Relaxed structures: Cs2TeO3

In Cs2TeO3, every Te atom was replaced by S, Se or W. Each began in the structure of Cs2TeO3, and the atoms and the lattice relaxed within its symmetry.

Cs2TeO3 (P321), relaxed in PBEsol (VASP):
{"group": "P321", "cell": {"a": 6.756, "c": 7.869}, "sites": [["Cs", "1a", 0, 0, 0], ["Cs", "1b", 0, 0, 0.5], ["Cs", "2d", "1/3", "2/3", 0.1348], ["O", "6g", 0.1338, 0.3893, 0.7671], ["Te", "2d", "1/3", "2/3", 0.6599]]}

Cs2TeO3 (P321), relaxed in OFR2 (VASP):
{"group": "P321", "cell": {"a": 6.728, "c": 7.866}, "sites": [["Cs", "1a", 0, 0, 0], ["Cs", "1b", 0, 0, 0.5], ["Cs", "2d", "1/3", "2/3", 0.1347], ["O", "6g", 0.1374, 0.3878, 0.7676], ["Te", "2d", "1/3", "2/3", 0.6594]]}

Cs2SO3 (P-3m1), relaxed in OFR2 (VASP):
{"group": "P-3m1", "cell": {"a": 6.396, "c": 7.734}, "sites": [["Cs", "1a", 0, 0, 0], ["Cs", "1b", 0, 0, 0.5], ["Cs", "2d", "1/3", "2/3", 0.1757], ["O", "6i", 0.2055, 0.4109, 0.7701], ["S", "2d", "1/3", "2/3", 0.6897]]}

Cs2WO3 (P-62c), relaxed in r2SCAN (VASP):
{"group": "P-62c", "cell": {"a": 6.892, "c": 8.402}, "sites": [["Cs", "2a", 0, 0, 0], ["Cs", "2c", "1/3", "2/3", 0.25], ["O", "6h", 0.1418, 0.3717, 0.75], ["W", "2d", "1/3", "2/3", 0.75]]}
